Relaxed structures: MgLa2TiO6

In MgLa2TiO6, one O atom in 24 (site 3 of 3) was replaced by C, Si or Br. All runs used one cell of 40 atoms, in which the atoms and the lattice relaxed.

MgLa2TiO6 (P21/c), relaxed in r2SCAN:
{"group": "P2_1/c", "cell": {"a": 5.558, "b": 5.588, "c": 9.624, "beta": 125.19}, "sites": [["La", "4e", 0.2563, 0.0324, 0.7495], ["Mg", "2a", 0, 0, 0], ["O", "4e", 0.1796, 0.0172, 0.257], ["O", "4e", 0.2632, 0.7084, 0.0403], ["O", "4e", 0.3342, 0.221, 0.042], ["Ti", "2d", 0.5, 0, 0.5]]}

C substituting for O (site 3 of 3) in MgLa2TiO6 (P21/c), 1 in 24, spin-polarized, relaxed in r2SCAN:
40
Lattice="5.5627 -5.593 -0.0004 -5.6235 -5.6526 0.0389 5.6147 0.0564 -7.8913" pbc="T T T"
Mg 5.584 -5.572 -7.863
Ti 2.777 -8.379 -7.83
O 6.845 -3.909 -7.597
O 6.815 -9.559 -7.519
O 1.615 -6.838 -7.518
O 7.211 -6.804 -7.532
O 3.222 -2.892 -5.955
O 3.222 -8.498 -5.943
La 5.639 -8.168 -5.908
O 5.16 -5.64 -5.864
La 2.757 -5.401 -5.867
La 8.369 -5.356 -5.933
La 5.605 -2.556 -5.94
O -0.448 -5.712 -5.834
O 7.201 -6.672 -4.275
O 6.741 -3.935 -4.334
O 1.524 -6.744 -4.24
O 1.118 -4.014 -4.225
Ti 5.657 -5.512 -3.968
Mg 2.685 -8.455 -3.879
Ti -0.025 -5.614 -3.923
Mg 2.795 -2.78 -3.937
O -1.157 -7.209 -3.592
C 4.4 -7.155 -3.635
O -1.599 -4.495 -3.594
O 4.019 -4.451 -3.611
O 0.392 -5.525 -1.995
O 6.027 -5.469 -2.041
La -0.131 -8.628 -1.913
O 2.231 -8.362 -1.858
La -2.771 -5.833 -1.941
La 2.779 -5.8 -1.939
La -0.014 -3.056 -1.902
O 2.374 -2.679 -1.913
O -1.291 -7.267 -0.265
O -1.652 -4.386 -0.312
O 3.937 -4.361 -0.337
O -1.275 -1.658 -0.32
Ti 2.734 -8.441 0.007
Mg 0.006 -0.002 -0.011

C substituting for O (site 3 of 3) in MgLa2TiO6 (P21/c), 1 in 24, spin-polarized, relaxed in PBEsol:
40
Lattice="5.5309 -5.5734 -0.0009 -5.5905 -5.632 0.0384 5.5823 0.0553 -7.8451" pbc="T T T"
Ti 2.759 -8.348 -7.788
Mg 5.554 -5.552 -7.82
O 6.763 -9.511 -7.468
O 1.619 -6.8 -7.457
O 7.185 -6.767 -7.471
O 6.792 -3.879 -7.541
O 3.22 -8.476 -5.906
La 5.608 -8.116 -5.869
La 8.315 -5.314 -5.899
O 3.221 -2.9 -5.921
La 5.576 -2.527 -5.908
O -0.463 -5.705 -5.798
O 5.115 -5.635 -5.829
La 2.74 -5.369 -5.83
O 7.175 -6.637 -4.262
O 6.69 -3.917 -4.325
O 1.524 -6.712 -4.229
O 1.105 -3.994 -4.215
Mg 2.67 -8.422 -3.858
Ti -0.021 -5.593 -3.9
Ti 5.625 -5.497 -3.944
Mg 2.779 -2.772 -3.914
O -1.141 -7.191 -3.552
C 4.389 -7.135 -3.609
O -1.594 -4.48 -3.561
O 3.987 -4.45 -3.574
O 0.407 -5.493 -1.985
O 6.007 -5.447 -2.028
La -0.136 -8.62 -1.897
La -2.747 -5.832 -1.932
La 2.77 -5.808 -1.929
La -0.023 -3.059 -1.899
O 2.343 -2.655 -1.901
O 2.202 -8.314 -1.849
O -1.273 -7.253 -0.277
O -1.655 -4.382 -0.328
O 3.9 -4.356 -0.348
O -1.256 -1.667 -0.33
Ti 2.718 -8.413 0.009
Mg 0.005 -0.003 -0.009

C substituting for O (site 3 of 3) in MgLa2TiO6 (P21/c), 1 in 24, spin-polarized, relaxed in HSE06:
40
Lattice="5.5371 -5.6063 -0.0021 -5.5965 -5.665 0.0347 5.5866 0.052 -7.8721" pbc="T T T"
Ti 2.763 -8.404 -7.816
Mg 5.556 -5.591 -7.844
O 6.805 -3.907 -7.573
O 6.778 -9.565 -7.499
O 1.623 -6.853 -7.491
O 7.191 -6.819 -7.505
O 3.217 -8.54 -5.947
La 5.616 -8.168 -5.9
La 2.738 -5.394 -5.852
La 8.32 -5.35 -5.919
O 3.217 -2.913 -5.949
La 5.587 -2.542 -5.926
O -0.459 -5.744 -5.817
O 5.124 -5.673 -5.845
O 7.157 -6.683 -4.271
O 6.701 -3.941 -4.336
O 1.52 -6.746 -4.239
O 1.096 -4.025 -4.23
Ti 5.627 -5.521 -3.957
Mg 2.678 -8.481 -3.875
Ti -0.028 -5.631 -3.919
Mg 2.78 -2.789 -3.928
O -1.142 -7.228 -3.574
C 4.389 -7.174 -3.625
O -1.598 -4.532 -3.581
O 3.996 -4.469 -3.596
O 0.404 -5.525 -1.998
O 6.015 -5.456 -2.044
La -0.132 -8.668 -1.914
O 2.218 -8.355 -1.85
La -2.753 -5.874 -1.94
La 2.773 -5.833 -1.936
La -0.023 -3.096 -1.899
O 2.347 -2.675 -1.903
O -1.279 -7.302 -0.277
O -1.658 -4.4 -0.326
O 3.904 -4.377 -0.349
O -1.261 -1.679 -0.331
Ti 2.724 -8.46 0.003
Mg 0.008 -0.001 -0.012

Si substituting for O (site 3 of 3) in MgLa2TiO6 (P21/c), 1 in 24, spin-polarized, relaxed in r2SCAN:
40
Lattice="5.6222 -5.6136 -0.0002 -5.7637 -5.7508 0.0537 5.7248 0.1053 -7.9269" pbc="T T T"
Ti 2.798 -8.393 -7.797
Mg 5.645 -5.608 -7.844
O 7.006 -3.928 -7.661
O 7.3 -6.833 -7.569
O 6.933 -9.639 -7.512
O 1.594 -6.917 -7.536
O 3.246 -8.602 -5.979
La 5.761 -8.236 -5.99
La 8.538 -5.329 -5.996
O 3.229 -2.908 -5.966
La 5.603 -2.477 -6.007
O -0.509 -5.732 -5.877
O 5.232 -5.704 -5.872
La 2.804 -5.413 -5.831
O 6.763 -3.876 -4.514
O 1.363 -6.842 -4.332
O 7.393 -6.604 -4.287
O 1.117 -4.081 -4.201
Ti -0.075 -5.662 -3.956
Ti 5.917 -5.465 -3.986
Mg 2.47 -8.6 -3.869
Mg 2.848 -2.78 -3.94
O -1.232 -7.291 -3.606
Si 4.346 -7.194 -3.64
O -1.739 -4.598 -3.643
O 4.092 -4.456 -3.572
O 6.243 -5.376 -2.079
O 0.29 -5.591 -1.982
La -0.275 -8.724 -1.918
La -2.773 -5.91 -1.929
O 2.438 -2.7 -1.911
O 2.125 -8.496 -1.84
La 2.698 -5.713 -1.818
La 0.077 -3.166 -1.772
O 4.028 -4.364 -0.354
O -1.677 -4.424 -0.276
O -1.333 -1.689 -0.309
O -1.377 -7.351 -0.224
Ti 2.711 -8.527 -0.031
Mg -5.714 -5.733 0.011

Si substituting for O (site 3 of 3) in MgLa2TiO6 (P21/c), 1 in 24, spin-polarized, relaxed in PBEsol:
40
Lattice="5.6016 -5.5958 -0.0055 -5.7255 -5.7155 0.0421 5.6912 0.0849 -7.8755" pbc="T T T"
Ti 2.777 -8.375 -7.767
Mg 5.619 -5.601 -7.787
O 6.95 -3.914 -7.607
O 6.891 -9.589 -7.482
O 1.611 -6.876 -7.479
O 7.288 -6.805 -7.507
O 3.258 -8.594 -5.954
La 5.727 -8.218 -5.957
La 8.493 -5.308 -5.966
La 5.574 -2.455 -5.988
O -0.518 -5.706 -5.854
O 3.232 -2.923 -5.934
O 5.178 -5.758 -5.817
La 2.789 -5.403 -5.795
O 6.728 -3.885 -4.551
O 1.35 -6.825 -4.344
O 7.383 -6.592 -4.257
O 1.116 -4.068 -4.186
Mg 2.462 -8.57 -3.87
Ti -0.069 -5.642 -3.941
Ti 5.933 -5.458 -3.934
Mg 2.837 -2.79 -3.915
Si 4.317 -7.134 -3.653
O -1.217 -7.263 -3.575
O -1.715 -4.563 -3.61
O 4.082 -4.462 -3.513
O 6.262 -5.343 -2.062
O 0.298 -5.571 -1.974
La -0.263 -8.693 -1.907
La -2.719 -5.91 -1.922
O 2.404 -2.69 -1.896
O 2.122 -8.404 -1.848
La 2.684 -5.711 -1.808
La 0.053 -3.169 -1.794
O 3.999 -4.361 -0.368
O -1.675 -4.41 -0.293
O -1.303 -1.688 -0.328
O -1.35 -7.328 -0.25
Mg -0.074 -11.293 -0.012
Ti 2.707 -8.488 -0.039

Si substituting for O (site 3 of 3) in MgLa2TiO6 (P21/c), 1 in 24, spin-polarized, relaxed in HSE06:
40
Lattice="5.5981 -5.6253 -0.0078 -5.7382 -5.7621 0.0561 5.7069 0.1015 -7.9243" pbc="T T T"
Ti 2.788 -8.413 -7.798
Mg 5.625 -5.621 -7.845
O 6.975 -3.914 -7.657
O 7.299 -6.837 -7.557
O 6.9 -9.639 -7.509
O 1.62 -6.924 -7.522
O 3.257 -8.635 -6.005
La 5.749 -8.219 -5.999
La 8.5 -5.312 -5.998
O 3.235 -2.938 -5.969
La 5.593 -2.463 -6.005
O -0.518 -5.772 -5.867
O 5.213 -5.724 -5.875
La 2.799 -5.41 -5.816
O 6.73 -3.878 -4.516
O 1.358 -6.841 -4.334
O 7.36 -6.618 -4.306
O 1.094 -4.092 -4.221
Ti -0.072 -5.672 -3.96
Ti 5.905 -5.476 -3.989
Mg 2.84 -2.792 -3.94
Mg 2.461 -8.622 -3.843
Si 4.327 -7.194 -3.652
O -1.215 -7.31 -3.585
O -1.734 -4.628 -3.636
O 4.067 -4.488 -3.567
O 6.241 -5.378 -2.098
O 0.302 -5.58 -1.989
La -0.283 -8.773 -1.919
La -2.743 -5.958 -1.936
O 2.414 -2.698 -1.909
O 2.102 -8.474 -1.824
La 2.685 -5.758 -1.8
La 0.065 -3.19 -1.779
O 3.998 -4.389 -0.37
O -1.691 -4.441 -0.297
O -1.315 -1.723 -0.312
O -1.358 -7.388 -0.24
Ti 2.701 -8.554 -0.034
Mg -5.679 -5.742 0.017

Br substituting for O (site 3 of 3) in MgLa2TiO6 (P21/c), 1 in 24, spin-polarized, relaxed in r2SCAN:
40
Lattice="5.5915 -5.6935 0.0247 -5.6919 -5.7922 0.0319 5.6406 0.0887 -7.9145" pbc="T T T"
Ti 2.807 -8.525 -7.767
Mg 5.557 -5.717 -7.802
O 1.583 -6.983 -7.552
O 6.903 -4.02 -7.588
O 6.834 -9.745 -7.545
O 7.234 -6.897 -7.544
La 5.764 -8.336 -6.004
La 8.451 -5.434 -5.961
O 3.173 -2.916 -5.983
La 5.554 -2.414 -5.974
O 3.228 -8.719 -5.937
O -0.474 -5.784 -5.899
La 2.697 -5.433 -5.881
O 5.11 -5.786 -5.829
O 6.682 -3.928 -4.469
O 1.482 -6.874 -4.291
O 7.201 -6.701 -4.289
O 1.1 -4.089 -4.223
Ti 5.736 -5.399 -4.04
Mg 2.505 -8.706 -3.926
Ti -0.084 -5.701 -3.943
Mg 2.789 -2.811 -3.941
O -1.767 -4.698 -3.651
O -1.211 -7.385 -3.637
O 4.039 -4.514 -3.611
Br 4.433 -7.428 -3.509
O 6.146 -5.39 -2.097
O 0.337 -5.69 -1.955
La -0.212 -8.772 -1.911
O 2.182 -8.493 -1.884
La -2.812 -6.011 -1.946
O 2.438 -2.751 -1.891
La 2.695 -5.831 -1.786
La 0.14 -3.316 -1.641
O -1.667 -4.518 -0.302
O 3.977 -4.457 -0.337
O -1.251 -1.71 -0.306
O -1.284 -7.464 -0.197
Mg -0.059 -11.461 -0.019
Ti 2.75 -8.618 -0.033

Br substituting for O (site 3 of 3) in MgLa2TiO6 (P21/c), 1 in 24, spin-polarized, relaxed in PBEsol:
40
Lattice="5.5516 -5.6765 0.0255 -5.6484 -5.7721 0.0328 5.5991 0.0884 -7.8713" pbc="T T T"
Mg 5.517 -5.699 -7.759
Ti 2.79 -8.498 -7.724
O 6.776 -9.694 -7.503
O 1.586 -6.951 -7.493
O 7.204 -6.865 -7.487
O 6.843 -3.994 -7.529
La 5.723 -8.279 -5.965
O 3.158 -2.924 -5.952
O 3.236 -8.693 -5.897
O -0.473 -5.765 -5.861
La 8.385 -5.387 -5.926
La 5.515 -2.394 -5.941
O 5.048 -5.787 -5.799
La 2.672 -5.402 -5.845
O 6.627 -3.91 -4.471
O 1.482 -6.835 -4.273
O 7.16 -6.681 -4.278
O 1.073 -4.07 -4.199
Ti 5.693 -5.389 -4.017
Mg 2.487 -8.672 -3.901
Ti -0.083 -5.677 -3.923
Mg 2.765 -2.803 -3.921
O -1.186 -7.363 -3.613
O -1.757 -4.686 -3.624
O 3.99 -4.516 -3.571
Br 4.422 -7.411 -3.475
O 6.121 -5.373 -2.082
La -0.22 -8.776 -1.901
O 2.155 -8.43 -1.871
La -2.777 -6.017 -1.937
O 0.336 -5.666 -1.947
O 2.416 -2.728 -1.879
La 2.675 -5.841 -1.786
La 0.141 -3.318 -1.628
O -1.672 -4.506 -0.315
O 3.931 -4.458 -0.345
O -1.23 -1.724 -0.309
O -1.257 -7.454 -0.205
Mg -0.054 -11.427 -0.02
Ti 2.729 -8.591 -0.029

Br substituting for O (site 3 of 3) in MgLa2TiO6 (P21/c), 1 in 24, spin-polarized, relaxed in HSE06:
40
Lattice="5.5838 -5.7383 0.0061 -5.6605 -5.8145 0.028 5.6315 0.0623 -7.8965" pbc="T T T"
Ti 2.815 -8.613 -7.775
Mg 5.561 -5.779 -7.797
O 6.81 -9.744 -7.55
O 6.805 -4.072 -7.565
O 7.295 -6.958 -7.536
O 1.592 -6.948 -7.52
La 5.733 -8.344 -6.007
La 8.43 -5.418 -5.984
O 3.191 -2.998 -5.986
La 5.579 -2.443 -5.994
O 3.27 -8.779 -5.905
O -0.475 -5.849 -5.852
La 2.698 -5.486 -5.893
O 5.098 -5.858 -5.821
O 6.684 -3.978 -4.484
O 1.472 -6.912 -4.299
O 7.192 -6.749 -4.32
O 1.073 -4.157 -4.225
Ti -0.079 -5.738 -3.954
Ti 5.75 -5.443 -4.043
Mg 2.804 -2.854 -3.957
Mg 2.522 -8.756 -3.927
O -1.168 -7.418 -3.624
O -1.704 -4.738 -3.612
O 4.059 -4.564 -3.605
Br 4.448 -7.47 -3.488
O 6.179 -5.427 -2.125
O 0.354 -5.702 -1.984
La -0.199 -8.861 -1.894
O 2.197 -8.494 -1.877
La -2.771 -6.125 -1.934
O 2.42 -2.793 -1.914
La 2.699 -5.88 -1.811
La 0.134 -3.373 -1.649
O 3.967 -4.588 -0.358
O -1.731 -4.543 -0.324
O -1.24 -1.807 -0.299
O -1.178 -7.507 -0.235
Mg -0.02 -11.517 -0.041
Ti 2.756 -8.676 -0.047
